Relaxed structures: Ba2TiSnO6

In Ba2TiSnO6, every Ti atom was replaced by Zr or Pb. Each began in the structure of Ba2TiSnO6, and the atoms and the lattice relaxed within its symmetry.

Ba2ZrSnO6 (Fm-3m), held on the lattice of Ba2TiSnO6, relaxed in PBE (VASP):
{"group": "Fm-3m", "cell": {"a": 8.219}, "sites": [["Ba", "8c", 0.25, 0.25, 0.25], ["O", "24e", 0, 0, 0.2492], ["Sn", "4a", 0, 0, 0], ["Zr", "4b", 0, 0, 0.5]]}
